Relaxed structures from a DFT study of interstitial Ti in MgO (Fm-3m)

They can include metastable forms and reference structures, such as a clean host or a free molecule. Learned potentials proposed many of the starting structures, and made any amorphous part.

A periodic cell (Mg80O80Ti, charge +4), relaxed in r2SCAN:
161
Lattice="-4.204 8.408 8.408 -8.408 8.408 -4.204 -4.204 -8.408 8.408" pbc="T T T"
O -4.216 4.204 -2.091
Mg -8.412 6.311 -2.065
O -6.303 6.292 -2.105
O -8.407 8.421 -2.08
O -4.196 2.096 -0.008
Mg -2.095 2.11 -0.007
O -10.503 4.206 -0.003
Mg -8.421 4.209 0.003
O -6.303 4.206 0.007
Mg -4.196 4.207 -0.01
Mg -10.507 6.292 0.005
O -8.403 6.304 0.003
Mg -6.305 6.315 0.003
O -10.501 8.413 0.024
Mg -8.397 8.39 0.002
O -10.481 12.587 0.117
Mg -4.196 2.022 2.026
Mg -6.375 4.212 2.041
Mg -6.29 -0.003 2.111
O -4.196 -0.018 2.101
Mg -2.097 -0.016 2.11
O -10.51 2.117 2.106
Mg -8.416 2.119 2.108
O -6.291 2.105 2.121
O -2.103 2.114 2.11
Mg -10.51 4.205 2.103
O -8.415 4.203 2.102
O -4.192 4.186 2.069
O -10.505 6.29 2.101
Mg -8.409 6.294 2.097
O -6.305 6.298 2.1
Mg -10.506 8.317 2.104
O -8.413 8.397 2.11
Mg -8.283 10.389 2.108
O -10.476 10.569 2.139
Ti -10.287 12.389 2.325
Mg -4.492 3.875 3.928
Mg -2.086 2.037 4.141
O -4.279 6.39 4.134
O -10.48 12.58 4.145
Mg -6.289 -2.101 4.219
O -4.201 -2.106 4.21
O -10.522 -0.003 4.195
Mg -8.419 0 4.218
O -6.319 -0.02 4.207
Mg -4.203 -0.04 4.206
Mg -6.394 2.021 4.207
O -4.192 2.026 4.216
O -12.613 2.121 4.219
Mg -10.51 2.121 4.212
O -8.427 2.09 4.208
Mg -12.599 4.205 4.193
O -10.513 4.205 4.212
Mg -8.437 4.199 4.2
O -6.351 4.184 4.211
O -12.6 6.306 4.19
Mg -10.494 6.289 4.193
O -8.407 6.303 4.206
Mg -6.352 6.323 4.187
O -10.507 8.397 4.198
Mg -8.404 8.388 4.211
O -6.313 8.421 4.211
O -12.579 10.526 4.187
O -8.426 10.53 4.19
Mg -12.611 0.087 4.285
Mg -10.508 10.389 4.324
O -12.604 14.708 4.274
Mg -3.242 5.353 5.151
Mg -12.53 6.304 6.223
Mg -6.276 -4.199 6.329
O -4.201 -4.201 6.307
Mg -8.403 -2.091 6.327
O -6.308 -2.106 6.302
Mg -4.199 -2.116 6.305
Mg -10.507 0.013 6.331
O -8.413 -0.002 6.303
Mg -6.316 -0.019 6.308
O -4.183 0.005 6.309
Mg -4.273 2.036 6.317
Mg -12.6 2.11 6.313
O -10.519 2.104 6.317
Mg -8.426 2.097 6.312
O -6.302 2.116 6.296
O -12.623 4.215 6.319
Mg -10.493 4.198 6.301
O -8.421 4.201 6.311
Mg -6.386 4.2 6.309
O -4.09 4.185 6.319
O -10.498 6.303 6.306
Mg -8.43 6.304 6.308
O -6.35 6.306 6.324
O -12.609 8.404 6.315
Mg -10.499 8.388 6.329
O -8.42 8.416 6.305
Mg -6.372 8.481 6.302
Mg -12.614 10.518 6.32
O -10.509 10.52 6.318
Mg -8.406 10.511 6.327
O -12.591 12.611 6.296
Mg -10.512 12.617 6.39
Mg -4.487 6.593 6.624
Mg -14.384 6.604 8.124
Mg -12.546 4.194 8.347
O -6.302 -4.2 8.402
O -8.403 -2.099 8.408
Mg -6.297 -2.097 8.382
O -10.509 0.003 8.418
Mg -8.407 0.007 8.399
O -6.295 0.013 8.39
Mg -4.205 -0.016 8.402
O -12.624 2.119 8.447
Mg -10.488 2.095 8.407
O -8.402 2.106 8.406
Mg -6.32 2.108 8.4
O -10.517 4.198 8.435
Mg -8.414 4.197 8.41
O -6.299 4.214 8.389
O -12.538 6.301 8.423
Mg -10.478 6.305 8.415
O -8.419 6.302 8.419
O -10.495 8.416 8.421
Mg -8.409 8.399 8.405
O -6.294 8.4 8.405
O -14.689 8.462 8.412
Mg -12.531 8.499 8.415
Mg -14.708 10.545 8.408
O -12.596 10.529 8.413
Mg -10.497 10.519 8.418
Mg -4.273 4.195 8.468
Mg -6.387 6.305 8.487
Mg -6.293 -4.207 10.44
Mg -6.307 0.076 10.437
Mg -8.417 -2.083 10.464
O -6.281 -2.1 10.469
Mg -10.482 -0.02 10.509
O -8.389 0.01 10.504
O -10.495 2.111 10.517
Mg -8.394 2.11 10.506
O -6.291 2.12 10.496
O -12.671 4.171 10.549
Mg -10.421 4.202 10.518
O -8.389 4.205 10.509
Mg -6.311 4.205 10.527
O -14.692 6.196 10.53
O -10.518 6.285 10.523
Mg -8.408 6.302 10.531
O -6.306 6.304 10.526
Mg -12.55 6.376 10.528
O -12.624 8.407 10.509
Mg -14.709 8.492 10.52
Mg -8.418 0.055 12.596
Mg -10.485 2.105 12.622
O -8.4 2.11 12.612
O -10.499 4.202 12.605
Mg -8.39 4.207 12.622
O -12.633 6.275 12.601
Mg -12.491 4.205 12.736
Mg -14.707 6.377 12.678
O -8.405 0.049 14.734
O -10.516 2.119 14.713
Mg -8.404 2.136 14.719

A periodic cell (Mg80O80Ti, charge +2), relaxed in r2SCAN:
161
Lattice="-4.204 8.408 8.408 -8.408 8.408 -4.204 -4.204 -8.408 8.408" pbc="T T T"
O -4.209 4.193 -2.078
Mg -8.44 6.306 -2.082
O -6.337 6.306 -2.073
O -8.417 8.426 -2.086
Mg -0.031 -0.004 0.026
O -4.196 2.109 0.012
Mg -2.099 2.102 -0.008
Mg -8.415 4.192 0.004
O -6.314 4.19 0.009
Mg -4.208 4.191 -0.012
Mg -10.49 6.306 0.015
O -8.426 6.306 -0.001
Mg -6.365 6.306 -0.026
O -10.498 8.433 0.008
Mg -8.415 8.42 0.004
Mg -10.502 10.52 0.004
Mg -6.212 0.016 2.089
O -4.164 0.023 2.116
Mg -2.091 0.016 2.115
O -10.508 2.066 2.093
Mg -8.415 2.092 2.098
O -6.318 2.074 2.103
Mg -4.188 2.116 2.104
O -2.092 2.141 2.123
Mg -10.502 4.192 2.099
O -8.419 4.179 2.094
Mg -6.343 4.186 2.095
O -4.202 4.233 2.112
O -10.491 6.306 2.103
Mg -8.426 6.306 2.088
O -6.371 6.306 2.063
Mg -10.502 8.42 2.099
O -8.419 8.432 2.094
Mg -6.343 8.425 2.095
O -10.507 10.546 2.093
Mg -8.415 10.519 2.098
Mg -10.604 12.564 2.187
O -4.137 -2.102 4.243
O -10.522 0.003 4.237
O -6.307 -0.03 4.194
Mg -4.166 0.018 4.211
Mg -10.518 2.103 4.219
O -8.416 2.062 4.182
Mg -6.321 2.088 4.202
O -4.192 2.13 4.203
Mg -12.594 4.192 4.18
O -10.5 4.186 4.188
Mg -8.417 4.188 4.192
O -6.344 4.181 4.19
Mg -4.296 4.189 4.217
O -12.58 6.306 4.174
Mg -10.476 6.306 4.184
O -8.413 6.306 4.182
Mg -6.391 6.306 4.184
O -4.411 6.306 4.164
Mg -12.594 8.42 4.179
O -10.5 8.426 4.188
Mg -8.417 8.424 4.192
O -6.345 8.431 4.19
Mg -10.517 10.509 4.219
O -8.416 10.551 4.183
O -10.522 12.609 4.237
Mg -8.431 0.01 4.283
Mg -6.118 -2.102 4.37
Mg -12.557 6.306 6.194
Mg -6.301 -4.217 6.318
O -4.194 -4.217 6.297
O -6.267 -2.102 6.341
Mg -4.143 -2.102 6.333
Mg -10.527 0.012 6.331
O -8.413 0.011 6.33
Mg -6.301 0.013 6.317
O -4.194 0.014 6.296
Mg -12.604 2.1 6.291
O -10.509 2.108 6.312
Mg -8.41 2.102 6.314
O -6.313 2.094 6.293
Mg -4.224 2.1 6.309
O -12.599 4.201 6.273
Mg -10.478 4.208 6.28
O -8.403 4.188 6.298
Mg -6.334 4.192 6.307
O -4.245 4.2 6.304
O -10.446 6.306 6.251
Mg -8.395 6.306 6.288
O -6.343 6.306 6.307
Mg -4.328 6.306 6.341
O -12.599 8.411 6.272
Mg -10.478 8.404 6.28
O -8.403 8.424 6.298
Mg -6.334 8.42 6.307
Mg -12.604 10.512 6.291
O -10.509 10.504 6.312
Mg -8.41 10.51 6.314
O -12.62 12.594 6.323
Mg -10.527 12.6 6.331
Mg -8.418 -2.102 6.366
O -12.35 6.307 8.159
Mg -6.296 -2.102 8.349
Mg -12.518 4.157 8.322
Mg -12.518 8.455 8.322
O -4.205 -6.313 8.402
O -6.3 -4.215 8.384
O -8.446 -2.102 8.373
O -10.519 0.013 8.417
Mg -8.412 0.013 8.396
O -6.3 0.011 8.384
O -12.613 2.138 8.417
Mg -10.49 2.1 8.405
O -8.4 2.095 8.421
Mg -6.303 2.102 8.4
O -4.204 2.109 8.402
O -10.469 4.2 8.41
Mg -8.379 4.192 8.407
O -6.31 4.189 8.416
Mg -4.235 4.208 8.434
Mg -10.386 6.306 8.373
O -8.37 6.306 8.407
Mg -6.319 6.306 8.426
O -10.469 8.412 8.41
Mg -8.379 8.42 8.407
O -6.31 8.424 8.416
Mg -14.707 10.5 8.412
O -12.614 10.474 8.417
Mg -10.49 10.512 8.405
O -14.702 12.588 8.416
O -14.669 4.408 8.453
O -4.267 6.306 8.463
O -14.67 8.205 8.452
Ti -13.66 6.305 9.461
Mg -8.592 -2.102 10.346
O -6.329 -2.102 10.318
Mg -6.282 -4.214 10.431
Mg -6.283 0.01 10.432
O -8.407 -0.029 10.519
O -10.522 2.13 10.511
Mg -8.393 2.088 10.512
O -6.297 2.062 10.531
Mg -10.417 4.189 10.497
O -8.368 4.181 10.524
Mg -6.295 4.188 10.523
O -12.656 4.41 10.465
O -10.3 6.306 10.548
Mg -8.321 6.306 10.53
O -6.3 6.306 10.532
O -12.657 8.202 10.465
Mg -14.808 8.455 10.595
O -14.977 6.307 10.757
Mg -12.08 6.307 11.033
Mg -6.833 -2.101 12.093
Mg -8.5 0.016 12.625
Mg -10.524 2.116 12.61
O -8.396 2.074 12.611
O -10.51 4.234 12.602
Mg -8.37 4.186 12.619
Mg -12.635 4.195 12.691
Mg -14.768 6.306 12.723
O -12.589 6.306 12.805
O -8.449 0.005 14.712
O -10.517 2.11 14.701
Mg -8.428 2.104 14.717

A periodic cell (Mg80O80Ti, atomic moments summing to 1.8 μB), relaxed in r2SCAN:
161
Lattice="-4.204 8.408 8.408 -8.408 8.408 -4.204 -4.204 -8.408 8.408" pbc="T T T"
Mg -8.433 6.304 -2.086
O -6.318 6.299 -2.089
O -8.413 8.399 -2.102
O -10.438 12.487 -0.082
O -4.204 2.099 0.003
Mg -2.102 2.095 -0.006
O -10.512 4.204 0.008
Mg -8.41 4.196 0.008
O -6.307 4.196 0.004
Mg -4.202 4.189 -0.008
Mg -10.505 6.297 0.006
O -8.416 6.295 -0.001
Mg -6.33 6.299 -0.021
O -10.504 8.387 0
Mg -8.406 8.39 -0.005
Mg -10.488 10.468 -0.017
O -4.172 0.014 2.109
Mg -2.092 -0.003 2.095
Mg -6.209 0.083 2.105
O -10.511 2.125 2.103
Mg -8.39 2.126 2.104
O -6.274 2.127 2.109
Mg -4.174 2.118 2.105
O -2.094 2.078 2.078
Mg -10.507 4.199 2.108
O -8.402 4.201 2.102
Mg -6.298 4.2 2.106
O -4.193 4.212 2.094
O -10.501 6.287 2.109
Mg -8.409 6.294 2.096
O -6.336 6.299 2.068
Mg -10.505 8.352 2.11
O -8.405 8.384 2.1
Mg -6.316 8.403 2.093
O -10.534 10.35 2.136
Mg -8.39 10.472 2.089
Mg -10.775 12.193 2.388
O -4.324 6.35 4.122
O -4.174 -2.108 4.231
O -6.285 0 4.21
Mg -4.182 -0.006 4.208
Mg -10.514 2.12 4.221
O -8.397 2.125 4.214
Mg -6.296 2.115 4.206
O -4.194 2.09 4.215
Mg -12.608 4.193 4.2
O -10.499 4.2 4.202
Mg -8.4 4.203 4.203
O -6.299 4.204 4.201
Mg -4.153 4.213 4.216
O -12.599 6.292 4.204
Mg -10.498 6.287 4.213
O -8.405 6.298 4.199
Mg -6.342 6.305 4.182
Mg -12.61 8.379 4.211
O -10.51 8.366 4.23
Mg -8.412 8.397 4.205
O -6.342 8.423 4.195
O -8.426 10.499 4.205
Mg -6.214 -2.111 4.292
O -10.499 0.073 4.273
Mg -8.417 0.061 4.264
Mg -10.51 10.404 4.302
O -10.554 12.521 4.31
Mg -6.32 -4.216 6.307
O -4.205 -4.205 6.31
Mg -8.408 -2.109 6.323
O -6.288 -2.114 6.329
Mg -4.185 -2.119 6.327
Mg -10.519 0.014 6.32
O -8.407 0.006 6.325
Mg -6.318 -0.015 6.309
O -4.213 -0.039 6.313
Mg -4.286 2.002 6.304
Mg -12.607 2.081 6.289
O -10.502 2.111 6.317
Mg -8.413 2.108 6.314
O -6.329 2.078 6.305
O -4.294 4.122 6.344
O -12.587 4.181 6.27
Mg -10.487 4.199 6.298
O -8.398 4.202 6.302
Mg -6.331 4.188 6.301
Mg -12.588 6.281 6.296
O -10.476 6.295 6.295
Mg -8.4 6.303 6.304
O -6.33 6.304 6.3
Mg -4.317 6.325 6.318
O -12.62 8.393 6.311
Mg -10.51 8.377 6.337
O -8.414 8.406 6.311
Mg -6.337 8.429 6.308
Mg -12.613 10.498 6.329
O -10.515 10.474 6.345
Mg -8.413 10.512 6.313
O -12.629 12.597 6.337
Mg -10.516 12.589 6.338
O -8.416 12.607 6.306
Mg -12.524 4.114 8.338
O -12.483 6.232 8.337
O -4.209 -6.304 8.404
O -6.307 -4.215 8.398
O -8.428 -2.11 8.379
Mg -6.303 -2.111 8.373
O -10.509 -0.014 8.406
Mg -8.416 0 8.395
O -6.307 0.01 8.383
O -12.584 2.045 8.392
Mg -10.491 2.082 8.407
O -8.4 2.093 8.408
Mg -6.314 2.111 8.395
O -4.209 2.074 8.417
O -10.454 4.175 8.395
Mg -8.398 4.197 8.409
O -6.328 4.197 8.416
Mg -10.466 6.282 8.4
O -8.395 6.304 8.408
Mg -6.327 6.309 8.42
Mg -12.621 8.358 8.428
O -10.493 8.397 8.428
Mg -8.396 8.409 8.41
O -6.315 8.408 8.405
Mg -4.202 8.399 8.396
O -12.61 10.504 8.416
Mg -10.51 10.5 8.419
Mg -4.269 4.205 8.476
O -4.285 6.287 8.479
Ti -14.063 5.635 9.812
Mg -8.504 -2.113 10.409
O -6.328 -2.079 10.366
Mg -6.3 0.094 10.413
O -12.51 4.103 10.447
Mg -6.284 -4.225 10.491
O -8.409 -0.005 10.493
O -10.49 2.074 10.509
Mg -8.412 2.105 10.505
O -6.309 2.13 10.487
Mg -10.477 4.179 10.499
O -8.397 4.197 10.516
Mg -6.316 4.204 10.521
O -10.358 6.328 10.547
Mg -8.363 6.305 10.521
O -6.317 6.3 10.527
Mg -14.739 8.516 10.523
O -12.534 8.494 10.549
Mg -12.205 6.56 10.775
O -15.077 6.662 10.848
Mg -6.63 -1.776 12.19
O -6.354 0.121 12.532
Mg -8.496 0.083 12.621
Mg -10.537 2.118 12.608
O -8.43 2.134 12.605
Mg -6.309 2.137 12.601
Mg -12.63 4.211 12.571
O -10.51 4.212 12.613
Mg -8.408 4.202 12.617
Mg -14.737 6.316 12.703
O -12.536 6.341 12.703
O -8.497 0.081 14.697
O -10.537 2.118 14.71
Mg -8.436 2.126 14.719

A periodic cell (Mg80O80Ti, charge +1, atomic moments summing to 2.6 μB), relaxed in r2SCAN:
161
Lattice="-4.204 8.408 8.408 -8.408 8.408 -4.204 -4.204 -8.408 8.408" pbc="T T T"
Mg -8.406 8.406 -4.189
Mg -8.423 6.305 -2.102
O -6.311 6.301 -2.098
O -8.401 8.397 -2.091
O -4.198 2.094 0
Mg -2.098 2.092 0.006
O -10.507 4.212 0.004
Mg -8.406 4.203 0.002
O -6.305 4.2 -0.003
Mg -4.199 4.16 -0.036
Mg -10.507 6.301 0.003
O -8.415 6.3 -0.007
Mg -6.351 6.294 -0.046
O -10.504 8.386 0.003
Mg -8.401 8.388 0.002
Mg -6.284 0.005 2.102
O -4.196 -0.01 2.106
Mg -2.099 -0.012 2.098
O -10.512 2.114 2.119
Mg -8.412 2.093 2.106
O -6.309 2.088 2.101
Mg -4.199 2.083 2.103
O -2.095 2.068 2.085
Mg -10.506 4.204 2.116
O -8.416 4.194 2.102
Mg -6.346 4.158 2.1
O -4.228 4.184 2.075
O -10.501 6.298 2.105
Mg -8.425 6.293 2.098
O -6.36 6.29 2.069
Mg -10.503 8.386 2.106
O -8.406 8.392 2.105
Mg -6.329 8.39 2.112
O -10.503 10.459 2.129
Mg -8.396 10.472 2.115
Mg -10.528 12.46 2.24
Mg -6.269 -2.104 4.24
O -4.19 -2.107 4.217
O -10.509 0.019 4.233
Mg -8.41 0.007 4.221
O -6.307 -0.012 4.205
Mg -4.204 -0.013 4.202
Mg -2.107 2.017 4.196
O -12.609 2.103 4.218
Mg -10.506 2.101 4.218
O -8.407 2.092 4.206
Mg -6.31 2.088 4.2
O -4.225 2.066 4.202
O -2.156 3.968 4.153
Mg -12.604 4.203 4.216
O -10.505 4.196 4.214
Mg -8.411 4.186 4.207
O -6.32 4.185 4.197
Mg -4.221 4.173 4.194
O -12.59 6.303 4.197
Mg -10.496 6.294 4.209
O -8.409 6.295 4.202
Mg -6.367 6.291 4.209
O -4.384 6.298 4.203
Mg -12.57 8.402 4.165
O -10.499 8.395 4.21
Mg -8.421 8.401 4.213
O -6.359 8.435 4.212
O -12.607 10.51 4.2
Mg -10.507 10.474 4.237
O -8.414 10.507 4.212
O -10.507 12.583 4.244
Mg -6.299 -4.211 6.313
O -4.199 -4.199 6.317
Mg -8.402 -2.108 6.3
O -6.293 -2.106 6.31
Mg -4.184 -2.109 6.311
Mg -10.505 0.004 6.31
O -8.402 -0.003 6.308
Mg -6.298 0.003 6.287
O -4.196 -0.011 6.299
Mg -12.607 2.077 6.303
O -10.498 2.096 6.322
Mg -8.4 2.097 6.302
O -6.301 2.106 6.295
Mg -4.207 2.08 6.294
O -12.601 4.193 6.329
Mg -10.483 4.198 6.303
O -8.397 4.191 6.31
Mg -6.304 4.207 6.294
O -4.188 4.195 6.307
Mg -12.581 6.308 6.294
O -10.476 6.297 6.292
Mg -8.402 6.297 6.309
O -6.318 6.306 6.315
Mg -4.221 6.312 6.326
O -12.594 8.433 6.28
Mg -10.494 8.397 6.317
O -8.408 8.404 6.313
Mg -6.344 8.406 6.345
Mg -12.572 10.549 6.309
O -10.5 10.503 6.313
Mg -8.408 10.499 6.314
O -12.608 12.618 6.31
Mg -10.507 12.6 6.315
O -8.404 12.602 6.307
O -6.302 -4.221 8.399
O -8.43 -2.116 8.355
Mg -6.286 -2.116 8.352
O -10.477 -0.021 8.43
Mg -8.387 -0.016 8.38
O -6.289 0.026 8.354
O -12.572 2.048 8.419
Mg -10.463 2.058 8.414
O -8.383 2.07 8.431
Mg -6.292 2.148 8.356
Mg -12.459 4.051 8.394
O -10.455 4.164 8.42
Mg -8.387 4.196 8.409
O -6.301 4.21 8.398
Mg -4.209 4.211 8.42
Mg -10.429 6.309 8.407
O -8.391 6.301 8.415
Mg -6.308 6.305 8.412
O -4.228 6.305 8.433
O -12.379 6.36 8.357
Mg -12.585 8.424 8.403
O -10.479 8.425 8.412
Mg -8.4 8.411 8.418
O -6.305 8.403 8.413
O -14.71 8.589 8.407
O -12.598 10.523 8.407
Mg -10.501 10.504 8.411
Mg -14.703 10.573 8.421
Ti -14.193 5.784 8.922
Mg -8.61 -2.242 10.309
O -6.296 -2.111 10.334
Mg -6.168 0.202 10.31
Mg -6.308 -4.235 10.496
O -10.478 2.07 10.52
Mg -8.389 2.127 10.521
O -6.292 2.157 10.479
O -12.582 4.173 10.529
Mg -10.473 4.192 10.524
O -8.393 4.202 10.515
Mg -6.299 4.222 10.507
O -10.461 6.298 10.542
Mg -8.39 6.304 10.522
O -6.307 6.303 10.516
Mg -14.721 8.425 10.535
O -12.607 8.389 10.515
O -8.303 -0.106 10.61
Mg -12.463 6.323 10.651
O -14.772 6.361 10.732
Mg -7.081 -1.327 11.835
Mg -10.554 2.146 12.623
O -8.435 2.156 12.622
Mg -12.607 4.195 12.639
O -10.508 4.209 12.621
Mg -8.403 4.22 12.623
Mg -8.61 0.203 12.745
Mg -14.726 6.313 12.682
O -12.586 6.299 12.652
O -8.433 0.027 14.728
O -10.51 2.1 14.717
Mg -8.405 2.141 14.758

A periodic cell (Mg80O80Ti, charge +3, atomic moments summing to 0.9 μB), relaxed in r2SCAN:
161
Lattice="-4.204 8.408 8.408 -8.408 8.408 -4.204 -4.204 -8.408 8.408" pbc="T T T"
O -4.206 4.202 -2.092
Mg -8.412 6.31 -2.066
O -6.304 6.302 -2.098
O -8.41 8.418 -2.08
O -4.2 2.095 -0.008
Mg -2.099 2.109 -0.003
O -10.507 4.206 0.001
Mg -8.421 4.208 -0.001
O -6.307 4.204 0
Mg -4.199 4.204 -0.015
Mg -10.51 6.296 0.007
O -8.405 6.303 0.008
Mg -6.307 6.311 0
O -10.506 8.405 0.013
Mg -8.4 8.392 0.005
O -10.479 12.581 0.029
Mg -4.201 2.028 2.032
Mg -6.378 4.207 2.038
Mg -6.295 -0.005 2.107
O -4.2 -0.017 2.1
Mg -2.101 -0.014 2.111
O -10.513 2.109 2.106
Mg -8.419 2.111 2.106
O -6.3 2.104 2.113
O -2.106 2.104 2.107
Mg -10.514 4.205 2.103
O -8.421 4.201 2.1
O -4.208 4.185 2.059
O -10.507 6.296 2.102
Mg -8.413 6.297 2.099
O -6.301 6.294 2.106
Mg -10.508 8.346 2.104
O -8.403 8.392 2.111
Mg -8.305 10.407 2.112
O -10.498 10.484 2.118
Ti -10.276 12.377 2.335
Mg -4.486 3.91 3.935
Mg -6.293 -2.104 4.215
O -4.203 -2.108 4.209
O -10.523 -0.002 4.204
Mg -8.419 -0.005 4.216
O -6.319 -0.02 4.204
Mg -4.207 -0.036 4.205
Mg -6.387 2.025 4.207
O -4.212 2.037 4.2
Mg -2.092 2.04 4.159
O -12.616 2.117 4.217
Mg -10.513 2.114 4.212
O -8.428 2.089 4.206
Mg -12.604 4.204 4.196
O -10.514 4.203 4.208
Mg -8.437 4.198 4.202
O -6.36 4.183 4.201
O -12.603 6.305 4.191
Mg -10.498 6.293 4.193
O -8.409 6.3 4.205
Mg -6.348 6.314 4.194
O -4.239 6.341 4.176
O -10.507 8.393 4.206
Mg -8.405 8.388 4.211
O -6.304 8.408 4.213
O -12.592 10.518 4.195
O -8.414 10.515 4.2
O -10.5 12.6 4.228
Mg -12.613 0.075 4.281
Mg -10.504 10.409 4.302
O -12.62 14.722 4.267
Mg -3.187 5.289 5.213
Mg -12.539 6.303 6.23
Mg -6.283 -4.2 6.325
O -4.201 -4.203 6.308
Mg -8.403 -2.096 6.322
O -6.307 -2.107 6.302
Mg -4.2 -2.112 6.304
Mg -10.508 0.009 6.328
O -8.414 -0.005 6.305
Mg -6.317 -0.018 6.307
O -4.197 -0.003 6.307
Mg -4.256 2.04 6.314
Mg -12.602 2.108 6.315
O -10.516 2.102 6.316
Mg -8.423 2.094 6.312
O -6.308 2.105 6.298
O -12.615 4.212 6.312
Mg -10.496 4.196 6.3
O -8.416 4.198 6.311
Mg -6.364 4.194 6.315
O -4.179 4.179 6.327
O -10.499 6.302 6.303
Mg -8.429 6.301 6.308
O -6.356 6.313 6.325
O -12.611 8.405 6.311
Mg -10.502 8.393 6.321
O -8.419 8.413 6.306
Mg -6.372 8.477 6.306
Mg -12.613 10.517 6.316
O -10.509 10.51 6.318
Mg -8.408 10.511 6.323
O -12.605 12.613 6.306
Mg -10.513 12.615 6.361
Mg -4.478 6.58 6.593
Mg -14.421 6.588 8.135
O -6.303 -4.203 8.407
O -8.405 -2.101 8.408
Mg -6.3 -2.1 8.383
O -10.507 -0.002 8.419
Mg -8.408 0.003 8.4
O -6.299 0.009 8.392
Mg -4.204 -0.013 8.401
O -12.619 2.109 8.437
Mg -10.493 2.093 8.408
O -8.404 2.101 8.409
Mg -6.318 2.106 8.401
Mg -12.551 4.195 8.362
O -10.51 4.197 8.42
Mg -8.415 4.195 8.413
O -6.305 4.211 8.402
O -12.55 6.314 8.404
Mg -10.483 6.304 8.411
O -8.419 6.302 8.418
O -10.497 8.414 8.416
Mg -8.411 8.399 8.405
O -6.3 8.402 8.407
O -14.694 8.463 8.402
Mg -12.539 8.488 8.413
Mg -14.71 10.54 8.409
O -12.601 10.526 8.412
Mg -10.501 10.516 8.411
Mg -4.256 4.197 8.466
Mg -6.381 6.304 8.484
Mg -6.307 0.071 10.439
Mg -6.294 -4.213 10.461
Mg -8.415 -2.092 10.47
O -6.286 -2.094 10.463
Mg -10.488 -0.019 10.51
O -8.392 -0.001 10.512
O -10.493 2.098 10.518
Mg -8.399 2.109 10.508
O -6.296 2.117 10.499
O -12.588 4.19 10.526
Mg -10.45 4.2 10.516
O -8.398 4.203 10.513
Mg -6.314 4.204 10.527
O -14.689 6.281 10.532
O -10.511 6.295 10.517
Mg -8.413 6.3 10.529
O -6.31 6.304 10.528
Mg -12.555 6.355 10.522
O -12.617 8.408 10.508
Mg -14.707 8.465 10.522
Mg -8.415 0.046 12.603
Mg -10.487 2.102 12.621
O -8.4 2.107 12.612
O -10.496 4.2 12.614
Mg -8.395 4.205 12.62
O -12.625 6.283 12.605
Mg -12.511 4.198 12.712
Mg -14.709 6.356 12.674
O -8.415 0.051 14.733
O -10.516 2.116 14.715
Mg -8.406 2.13 14.719
